SrCa3Rh (Pm-3m)

This crystal was derived from SrCa3Pt (Pm-3m) by replacing Pt by Rh.

The geometry is from r2SCAN (our DFT code, 500 eV cutoff) under symmetry constraints. Values from PBEsol (our DFT code) and the machine-learned potential PET-OMAD-S follow a separate relaxation.

Computing times, on virtual CPUs of a shared AMD EPYC server
Method | k-points | One run
r2SCAN (our DFT code) | 6×6×6 | 21 s on 1 CPU
PBEsol (our DFT code) | 6×6×6 | 19 s on 1 CPU
r2SCAN+rVV10 (VASP) | 6×6×6 | not given
HSE06 (our DFT code) | 5×5×5 | 40 s on 2 CPUs
PET-OMAD-S | n/a | under 1 s on 1 CPU
One run is the wall time to compute the 5-atom cell from scratch, at fixed geometry with those k-points, plus any analysis of its bands, orbitals and charges, which differs between methods.

The plasma energy is the unscreened one, from the bands' slopes on the Fermi surface, which was sampled on a fine grid of its own, and not on the k-mesh. It is not the plasmon's energy, which is shifted by transitions between bands. Among metals that have been measured, Drude fits to optical data mostly come within 10% of such values for simple and noble metals. They are up to about 40% lower for transition metals and their compounds, and lower still for strongly correlated ones. The resistivity is only the part that phonons cause in a perfect, ordered crystal, by the Boltzmann equation with harmonic phonons and no thermal expansion. In tests, half of 74 compounds measured 1.1 to 2 times r2SCAN's value, or 1.2 to 2.1 times PBEsol's, in part from their defects. A quarter measured more, carbides often several times as much, and a few about a third less than was computed.

The crystal is cubic, Pm-3m (No. 221), with a = 5.653 Å. Its sites are Ca 3c (0, 1/2, 1/2); Sr 1a (0, 0, 0); Rh 1b (1/2, 1/2, 1/2).

Method | Formation energy (eV/atom) | Volume per atom (Å³) | Resistivity from phonons at 300 K (mean over directions), in μΩ cm | Drude plasma energy (mean over directions), in eV
r2SCAN | −0.205 | 36.13 | 16.4 | 3.73
PBEsol | −0.169 | 34.61 | 16.1 | 3.61
PET-OMAD-S | −0.175 | 34.52 | n/a | n/a

It has no band gap in r2SCAN. It has none in HSE06 either.

At 0 K, r2SCAN finds no imaginary vibration in a supercell of 40 atoms.